Relaxed structures: Sc2InN3

One point defect at a time was put into Sc2InN3: Sc vacancy; In-on-Sc antisite; In vacancy. The perfect cell has 24 atoms. Its lattice was held, and the atoms relaxed.

A neutral Sc vacancy in Sc2InN3 (P-3m1), 24-atom cell, spin-polarized, relaxed in PBE (Quantum ESPRESSO):
{"group": "P3m1", "cell": {"a": 6.499, "c": 7.856}, "sites": [["In", "1b", "1/3", "2/3", 0.4865], ["In", "3d", 0.3275, 0.1638, 0.508], ["N", "1a", 0, 0, 0.3213], ["N", "1b", "1/3", "2/3", 0.9992], ["N", "1c", "2/3", "1/3", 0.6802], ["N", "3d", 0.0005, 0.5003, 0.3251], ["N", "3d", 0.1765, 0.3531, 0.6664], ["N", "3d", 0.3523, 0.1761, 0.01], ["Sc", "1c", "2/3", "1/3", 0.1711], ["Sc", "3d", 0.1626, 0.3252, 0.1557], ["Sc", "3d", 0.5014, 0.0029, 0.8371]]}

A neutral In-on-Sc antisite in Sc2InN3 (P-3m1), 24-atom cell, relaxed in PBE (Quantum ESPRESSO):
{"group": "P3m1", "cell": {"a": 6.499, "c": 7.856}, "sites": [["In", "1a", 0, 0, 0.8423], ["In", "1b", "1/3", "2/3", 0.4965], ["In", "3d", 0.3332, 0.1666, 0.4994], ["N", "1a", 0, 0, 0.3195], ["N", "1b", "1/3", "2/3", 0.9981], ["N", "1c", "2/3", "1/3", 0.6783], ["N", "3d", 0.0009, 0.5005, 0.3241], ["N", "3d", 0.1681, 0.3362, 0.6711], ["N", "3d", 0.3431, 0.1716, 0.0048], ["Sc", "1c", "2/3", "1/3", 0.1655], ["Sc", "3d", 0.1668, 0.3337, 0.1664], ["Sc", "3d", 0.5003, 0.0007, 0.8342]]}

A neutral In vacancy in Sc2InN3 (P-3m1), 24-atom cell, relaxed in PBE (Quantum ESPRESSO):
{"group": "P-3m1", "cell": {"a": 6.499, "c": 7.856}, "sites": [["In", "3f", 0, 0.5, 0.5], ["N", "1a", 0, 0, 0], ["N", "2d", "1/3", "2/3", 0.6721], ["N", "3e", 0, 0.5, 0], ["N", "6i", 0.1724, 0.3449, 0.3118], ["Sc", "2d", "1/3", "2/3", 0.1578], ["Sc", "6i", 0.1622, 0.3245, 0.8261]]}
